Crystal record: Pd5AgTe (P4/mmm)

Pd5AgTe was built from Pd5AgSe (P4/mmm) by replacing Se by Te. Relaxed with PBEsol (Quantum ESPRESSO) in place of PBEsol (our DFT code), this cell has proportions that differ by 2%, so its geometry is uncertain.

We optimised the atoms and lattice with plane-wave r2SCAN in our DFT code, keeping the symmetry. For comparison we relaxed it with the hybrid HSE06 (our DFT code) and PBEsol (our DFT code).

Computing times, on virtual CPUs of a shared AMD EPYC server
Method | k-points | One run
r2SCAN (our DFT code) | 9×9×5 | 49 s on 1 CPU
PBEsol (our DFT code) | 9×9×5 | 28 s on 1 CPU
r2SCAN+rVV10 (VASP) | 9×9×5 | not given
HSE06 (our DFT code) | 7×7×4 | 36 s on 4 CPUs
HISS (our DFT code) | 7×7×4 | 36 s on 4 CPUs
One run is the wall time to compute the 7-atom cell from scratch, at fixed geometry with those k-points, plus any analysis of its bands, orbitals and charges, which differs between methods.

The resistivity is only the part that phonons cause in a perfect, ordered crystal, by the Boltzmann equation with harmonic phonons and no thermal expansion. In tests, half of 74 compounds measured 1.1 to 2 times r2SCAN's value, or 1.2 to 2.1 times PBEsol's, in part from their defects. A quarter measured more, carbides often several times as much, and a few about a third less than was computed. The mean over directions is the inverse of the mean conductivity, and is near a polycrystal's value. HSE06 tends to make a metal's bands too wide and its moments too large, so a GGA is often nearer to measurement.

The crystal is tetragonal (P4/mmm). Its primitive cell in POSCAR format:
Pd5AgTe
1.0
4.0334 0 0
0 4.0334 0
0 0 7.3855
Te Pd Ag
1 5 1
Direct
0 0 0.5
0 0 0
0 0.5 0.2672
0 0.5 0.7328
0.5 0 0.2672
0.5 0 0.7328
0.5 0.5 0

Method | Formation energy (eV/atom) | Volume per atom (Å³) | Resistivity from phonons at 300 K (mean over directions), in μΩ cm | Bulk modulus (GPa)
r2SCAN | −0.193 | 17.16 | 9.5 | n/a
HSE06 | −0.327 | 17.14 | n/a | 135
PBEsol | −0.168 | 16.69 | 8.5 | 157

It has no band gap in r2SCAN. It has none in HSE06 or HISS either.

At 0 K, r2SCAN finds no imaginary vibration in a supercell of 126 atoms.